Crystal record: Zr2ScRh3 (Immm)

Zr2ScRh3 was modelled from Zr2TiRh3 (Immm) by replacing Ti by Sc.

How was it computed?
We optimised the atoms and lattice with plane-wave r2SCAN in VASP, keeping the symmetry. We then ran RPA@r2SCAN (VASP) on the result. For comparison we relaxed it with PBEsol (VASP) and the machine-learned potential PET-OMat-S.

Computing times, on virtual CPUs of a shared Intel Xeon server
Method | k-points | One run
r2SCAN (VASP) | 12×12×12 | not given
r2SCAN (GPAW) | 12×12×12 | 43 min on 8 CPUs
PBEsol (VASP) | 12×12×12 | not given
RPA@r2SCAN (VASP) | n/a | not given
PET-OMat-S | n/a | under 1 s on 1 CPU
One run is the wall time to compute the 6-atom cell from scratch, at fixed geometry with those k-points, plus any analysis of its bands, orbitals and charges, which differs between methods. The RPA's time for a cell covers about twenty starts of its program, on the primitive cell and several k-meshes, which count as one run.

The RPA's numerical error is about 5 meV per atom in a crystal with a clear gap and 15 in one without, or at times three times that, so it doesn't resolve smaller differences. The density of states is a broadened average over interpolated bands, and can be 20% or more from the value at the Fermi level itself.

Where are the atoms?
The crystal is orthorhombic (Immm). Its primitive cell in extended XYZ format, in Å:
6
Lattice="0 0 3.2504 0 4.389 0 -7.4095 -2.1945 -1.6252" pbc="T T T"
Sc 0 0 1.625
Zr -2.552 2.195 1.625
Zr -4.857 0 0
Rh 0 2.195 0
Rh -5.25 2.195 1.625
Rh -2.16 0 0

What does the calculation predict?
Formation energy (eV/atom): r2SCAN gives −0.917, PBEsol gives −0.831, RPA@r2SCAN gives −0.839, PET-OMat-S gives −0.850
Volume per atom (Å³): r2SCAN gives 17.62, PBEsol gives 17.18, PET-OMat-S gives 17.88
Bulk modulus (GPa): PET-OMat-S gives 151
Density of states at E_F (states/eV per atom): r2SCAN gives 0.60, PBEsol gives 0.60

It has no band gap in r2SCAN, and the states at the Fermi level are mainly Zr d and Rh d.

What is known of its stability?
At 0 K, PET-OMat-S finds no imaginary vibration in a supercell of 48 atoms.